Tetragonal Mn3Co3Ga2 from first principles

The starting structure is that of Fe3Ga (Pm-3m), with Fe replaced by equal parts of Mn and Co in one ordered arrangement.

We optimised the atoms and lattice with plane-wave PBEsol in VASP, keeping the symmetry. We then ran revTPSS (VASP) and all-electron LDA (FLEUR) on the result. For comparison we relaxed it with the machine-learned potential PET-OMat-S.

Computing times, on virtual CPUs of a shared server
Method | k-points | One run
PBEsol (VASP) | 10×10×5 | not given
LDA (FLEUR) | 10×10×5 | 16 min on 8 CPUs
revTPSS (VASP) | 10×10×5 | not given
PET-OMat-S | n/a | under 1 s on 1 CPU
One run is the wall time to compute the 8-atom cell from scratch, at fixed geometry with those k-points, plus any analysis of its bands, orbitals and charges, which differs between methods.

The density of states is a broadened average over interpolated bands, and can be 20% or more from the value at the Fermi level itself. The formation energy's elemental references include antiferromagnetic fcc Mn. The spins were started parallel, and another order may lie lower.

The crystal is tetragonal (P-4m2). Its primitive cell in POSCAR format:
Mn3Co3Ga2
1.0
3.545 0 0
0 3.545 0
0 0 7.3876
Mn Co Ga
3 3 2
Direct
0.5 0.5 0
0 0.5 0.2553
0.5 0 0.7447
0.5 0 0.2478
0.5 0.5 0.5
0 0.5 0.7522
0 0 0
0 0 0.5

Formation energy (eV/atom): PBEsol gives −0.074, PET-OMat-S gives −0.105
Spin moment per atom (μB): PBEsol gives 1.38, revTPSS gives 1.62, LDA gives 1.20
Volume per atom (Å³): PBEsol gives 11.61, PET-OMat-S gives 12.40
Bulk modulus (GPa): PET-OMat-S gives 120
Density of states at E_F (states/eV per atom): PBEsol gives 1.17, revTPSS gives 0.79, LDA gives 1.35

It has no band gap in PBEsol, and the states at the Fermi level are mainly Co d and Mn d.

At 0 K, PET-OMat-S finds no imaginary vibration in a supercell of 32 atoms.